Relaxed structures: KTl2TaSe4

In KTl2TaSe4, a fraction x of the Tl atoms was replaced by In. Every composition used one cell of 8 atoms with 2 of these sites, and the atoms and the lattice relaxed.

KTl2TaSe4 (I-42m), relaxed in N12 (VASP):
{"group": "I-42m", "cell": {"a": 7.908, "c": 8.088}, "sites": [["K", "2a", 0, 0, 0], ["Se", "8i", 0.1773, 0.1773, 0.3359], ["Ta", "2b", 0, 0, 0.5], ["Tl", "4c", 0, 0.5, 0]]}

KTl2TaSe4 (I-42m), relaxed in WC (Quantum ESPRESSO):
{"group": "I-42m", "cell": {"a": 7.813, "c": 7.921}, "sites": [["K", "2a", 0, 0, 0], ["Se", "8i", 0.1814, 0.1814, 0.3325], ["Ta", "2b", 0, 0, 0.5], ["Tl", "4c", 0, 0.5, 0]]}

KTl2TaSe4 (I-42m), relaxed in r2SCAN+D3(BJ) (our DFT code):
{"group": "I-42m", "cell": {"a": 7.885, "c": 7.944}, "sites": [["K", "2a", 0, 0, 0], ["Se", "8i", 0.1788, 0.1788, 0.3314], ["Ta", "2b", 0, 0, 0.5], ["Tl", "4c", 0, 0.5, 0]]}

KTl2TaSe4 (I-42m), relaxed in LDA (SIESTA):
{"group": "I-42m", "cell": {"a": 7.72, "c": 7.782}, "sites": [["K", "2a", 0, 0, 0], ["Se", "8i", 0.1825, 0.1825, 0.3294], ["Ta", "2b", 0, 0, 0.5], ["Tl", "4c", 0, 0.5, 0]]}

KTlInTaSe4 (I222), relaxed in PBEsol (our DFT code):
{"group": "I222", "cell": {"a": 7.725, "b": 7.807, "c": 7.898}, "sites": [["In", "2d", 0, 0.5, 0], ["K", "2a", 0, 0, 0], ["Se", "8k", 0.1898, 0.1774, 0.3355], ["Ta", "2c", 0, 0, 0.5], ["Tl", "2b", 0, 0.5, 0.5]]}

KTlInTaSe4 (I222), relaxed in N12 (VASP):
{"group": "I222", "cell": {"a": 7.798, "b": 7.902, "c": 8.063}, "sites": [["In", "2d", 0, 0.5, 0], ["K", "2a", 0, 0, 0], ["Se", "8k", 0.1854, 0.1744, 0.3382], ["Ta", "2c", 0, 0, 0.5], ["Tl", "2b", 0, 0.5, 0.5]]}

KTlInTaSe4 (I222), relaxed in WC (Quantum ESPRESSO):
{"group": "I222", "cell": {"a": 7.723, "b": 7.803, "c": 7.884}, "sites": [["In", "2d", 0, 0.5, 0], ["K", "2a", 0, 0, 0], ["Se", "8k", 0.1902, 0.1778, 0.3349], ["Ta", "2c", 0, 0, 0.5], ["Tl", "2b", 0, 0.5, 0.5]]}

KTlInTaSe4 (I222), relaxed in r2SCAN+D3(BJ) (our DFT code):
{"group": "I222", "cell": {"a": 7.774, "b": 7.885, "c": 7.928}, "sites": [["In", "2d", 0, 0.5, 0], ["K", "2a", 0, 0, 0], ["Se", "8k", 0.1882, 0.1748, 0.3344], ["Ta", "2c", 0, 0, 0.5], ["Tl", "2b", 0, 0.5, 0.5]]}

KTlInTaSe4 (I222), relaxed in LDA (SIESTA):
{"group": "I222", "cell": {"a": 7.652, "b": 7.713, "c": 7.76}, "sites": [["In", "2d", 0, 0.5, 0], ["K", "2a", 0, 0, 0], ["Se", "8k", 0.1905, 0.179, 0.3319], ["Ta", "2c", 0, 0, 0.5], ["Tl", "2b", 0, 0.5, 0.5]]}

KIn2TaSe4 (I-42m), relaxed in PBEsol (our DFT code):
{"group": "I-42m", "cell": {"a": 7.728, "c": 7.86}, "sites": [["In", "4c", 0, 0.5, 0], ["K", "2a", 0, 0, 0], ["Se", "8i", 0.1856, 0.1856, 0.3373], ["Ta", "2b", 0, 0, 0.5]]}

KIn2TaSe4 (I-42m), relaxed in N12 (VASP):
{"group": "I-42m", "cell": {"a": 7.802, "c": 8.03}, "sites": [["In", "4c", 0, 0.5, 0], ["K", "2a", 0, 0, 0], ["Se", "8i", 0.182, 0.182, 0.3398], ["Ta", "2b", 0, 0, 0.5]]}

KIn2TaSe4 (I-42m), relaxed in WC (Quantum ESPRESSO):
{"group": "I-42m", "cell": {"a": 7.725, "c": 7.842}, "sites": [["In", "4c", 0, 0.5, 0], ["K", "2a", 0, 0, 0], ["Se", "8i", 0.186, 0.186, 0.3367], ["Ta", "2b", 0, 0, 0.5]]}

KIn2TaSe4 (I-42m), relaxed in r2SCAN+D3(BJ) (our DFT code):
{"group": "I-42m", "cell": {"a": 7.785, "c": 7.915}, "sites": [["In", "4c", 0, 0.5, 0], ["K", "2a", 0, 0, 0], ["Se", "8i", 0.1837, 0.1837, 0.3369], ["Ta", "2b", 0, 0, 0.5]]}

KIn2TaSe4 (I-42m), relaxed in LDA (SIESTA):
{"group": "I-42m", "cell": {"a": 7.654, "c": 7.738}, "sites": [["In", "4c", 0, 0.5, 0], ["K", "2a", 0, 0, 0], ["Se", "8i", 0.1865, 0.1865, 0.3341], ["Ta", "2b", 0, 0, 0.5]]}
